Monoclinic Cs2Cr2Sb2O7 from first principles

The starting structure is that of Rb2Sb2Al2O7 (P-3m1), with Al replaced by Cr, and Rb replaced by Cs.

Method
VASP relaxed the atoms and the lattice in PBE+U, with PBE PAW potentials (O, Cr_pv, Sb, Cs_sv), a 520 eV cutoff, Gaussian smearing of 0.05 eV, U = 3.7 eV on Cr d and 4×3×2 k-points along the computed cell's own vectors. r2SCAN was run once at that geometry, with no U, from the same starting spins. Its potential for Cr has the 3p shell in the core. The spins are collinear and spin–orbit coupling is left out, so no moment has an orbital part. An atom's moment is the part within a sphere round it, so the atoms' moments needn't add up to the cell's. In a test, such moments on V to Ni lay typically 0.2 to 0.4 μB from measured ordered moments. In a test, a search of spin orders like the one below ended with antiparallel spins for three in four known antiferromagnets, and with parallel ones for seven in eight ferromagnets.

Computing times, on virtual CPUs of a shared Intel Xeon server
Method | k-points | Work | Runs | Total CPU time
PBE+U (VASP) | 4×3×2 | 1 cell of 26 atoms, relaxed | 20 | 11 h
r2SCAN (VASP) | 4×3×2 | 1 cell of 26 atoms, fixed geometry | 1 | 83 min
A total includes any relaxation, mostly from another method's geometry, and further runs for band edges, spin states, other properties or references, whose cells and meshes can differ.

A machine-learned potential finds that the relaxed structure, once disturbed, distorts and gains about 10 meV per atom or more. The PBE+U formation energy is against the pure elements, each relaxed by the same method but with no U on Cr. It includes the fitted corrections of Wang et al. (2021) that the Materials Project uses: −0.687 eV for each O and −1.999 eV for each Cr. In a test on known compounds, such values lay typically 0.05 eV per atom from measured enthalpies, and over 0.18 in one case of ten. It doesn't show whether the crystal is stable against other compounds.

Structure
The crystal is monoclinic (C2/m). Its 26-atom cell in extended XYZ format, in Å:
26
Lattice="-6.306 0 0 0 -0.0994 -8.9652 0 -10.1737 -0.1124" pbc="T T T"
O -4.603 -9.487 -2.512
O -1.45 -5.873 -6.622
O -1.703 -9.487 -2.512
O -3.153 -6.964 -2.555
O -4.856 -5.873 -6.622
O 0 0 0
O 0 -8.396 -6.579
O -1.45 -4.4 -2.456
O -4.603 -0.786 -6.566
O -4.856 -4.4 -2.456
O 0 -1.877 -2.498
O -1.703 -0.786 -6.566
O -3.153 -5.087 -0.056
O -3.153 -3.309 -6.523
Cr 0 -0.088 -1.829
Cr 0 -10.186 -7.249
Cr -3.153 -5.174 -1.885
Cr -3.153 -5.099 -7.193
Sb 0 -6.723 -7.667
Sb -3.153 -8.637 -1.467
Sb -3.153 -1.636 -7.61
Sb 0 -3.55 -1.411
Cs -3.153 -8.468 -5.491
Cs 0 -6.892 -3.642
Cs 0 -3.381 -5.435
Cs -3.153 -1.805 -3.586

Spin moments in μB, in the same order of atoms:
PBE+U: 0.00 0.00 0.00 0.01 0.00 0.00 0.01 0.00 0.00 0.00 −0.01 0.00 0.00 −0.01 2.81 −2.81 −2.81 2.81 0.02 0.02 −0.02 −0.02 0.00 0.00 0.00 0.00
r2SCAN: −0.01 −0.01 −0.01 0.00 −0.01 0.00 0.00 0.01 0.01 0.01 0.00 0.01 0.00 0.00 −2.68 2.68 2.68 −2.68 −0.02 −0.02 0.02 0.02 0.00 0.00 0.00 0.00

Results
Net spin moment of the 26-atom cell: PBE+U gives 0.00 μB, r2SCAN gives 0.01 μB
Formation energy: PBE+U gives −1.887 eV/atom
Volume: PBE+U gives 22.12 Å³ per atom

In PBE+U the state given has antiparallel spins that cancel, and a gap at the computed k-points. Its spins started with sizes of 4 μB on Cr. The cell was doubled to hold this order. The crystal was first relaxed from a start with parallel spins, and two other patterns of signs were then tried at that geometry. The lower lay 55 meV per atom of Cr below the first state, so it was relaxed in its turn and is the one given. The first had parallel spins, with a net moment of 12.00 μB for this cell. An order that wasn't tried may lie lower. The relaxation kept the symmetry of the atoms and their starting spins. Any distortions of under 0.02 Å were then averaged out. The crystal started in the space group P-3m1 and ended in C2/m. That change may belong to this one state at 0 K, and need not be seen in a sample.